Relaxed structures: Ge2TeSSe2

One point defect at a time was put into a sheet of Ge2TeSSe2: Te-on-S antisite; S-on-Ge antisite (next to 2 S and 4 Se); Ge vacancy (next to 2 S, 2 Se and 2 Te). The perfect cell has 36 atoms. Its lattice was held, and the atoms relaxed.

A neutral Te-on-S antisite in a sheet of Ge2TeSSe2, 36-atom cell, relaxed in PBE:
36
Lattice="-12.4161 0 0 6.2081 -11.0401 0 0 0 16.1936" pbc="T T F"
Te 2.146 -11.034 6.292
Te -4.062 -7.366 6.292
Te -10.345 -3.68 6.302
Te -4.132 -3.68 6.36
Se -7.318 -5.538 6.55
Se -7.318 -1.822 6.55
Se -7.229 -9.204 6.572
Se -1.021 -9.196 6.572
Se -1.008 -5.556 6.608
Se -1.008 -1.804 6.608
S -4.142 -11.033 6.774
S 2.066 -7.367 6.774
Ge -6.186 -11.013 8.112
Ge -3.096 -9.23 8.11
Ge 3.112 -9.17 8.11
Ge 0.022 -7.387 8.112
Ge -6.2 -7.337 8.063
Ge 3.07 -5.533 8.096
Ge -6.303 -3.68 8.072
Ge -0.003 -3.68 8.139
Ge -9.346 -1.827 8.096
Ge -6.2 -0.023 8.063
Ge -3.037 -5.606 8.193
Ge -3.037 -1.754 8.193
S -8.297 -3.68 9.42
S 4.15 -11.004 9.471
S -2.059 -7.397 9.471
Se -5.193 -9.174 9.627
Se 1.015 -9.227 9.627
Se -5.204 -5.52 9.605
Se -5.204 -1.84 9.605
Se 1.024 -5.528 9.653
Se 1.024 -1.832 9.653
Te -8.272 -7.349 9.902
Te -2.088 -3.68 9.936
Te -8.272 -0.011 9.902

A neutral S-on-Ge antisite (next to 2 S and 4 Se) in a sheet of Ge2TeSSe2, 36-atom cell, relaxed in PBE:
36
Lattice="-12.4161 0 0 6.2081 -11.0401 0 0 0 16.1936" pbc="T T F"
Te 2.048 -11.037 6.289
Te -4.103 -7.32 6.304
Te -10.311 -3.714 6.304
Se -1.048 -9.201 6.562
Se 5.17 -9.201 6.579
Se -7.235 -5.533 6.583
Se -1.027 -5.5 6.583
Se -7.256 -1.833 6.562
Se -1.038 -1.833 6.579
S -4.257 -11.037 6.767
S 2.076 -7.377 6.794
S -4.132 -3.657 6.794
S -6.069 -11.037 7.974
Ge -0.019 -11.037 8.095
Ge 3.098 -9.257 8.145
Ge -3.081 -9.116 8.131
Ge -6.215 -7.37 8.109
Ge -0.001 -7.349 8.117
Ge 3.088 -5.558 8.112
Ge -3.12 -5.476 8.112
Ge -6.209 -3.685 8.117
Ge -0.007 -3.664 8.109
Ge -9.289 -1.918 8.131
Ge -3.11 -1.777 8.145
S -2.073 -7.335 9.44
S -8.281 -3.698 9.44
S 3.979 -11.037 9.459
Se -5.156 -9.176 9.604
Se 0.981 -9.171 9.631
Se -5.195 -5.516 9.644
Se 1.013 -5.517 9.644
Se -11.364 -1.858 9.604
Se -5.227 -1.863 9.631
Te -2.137 -11.037 9.875
Te 4.111 -7.378 9.916
Te -2.097 -3.656 9.916
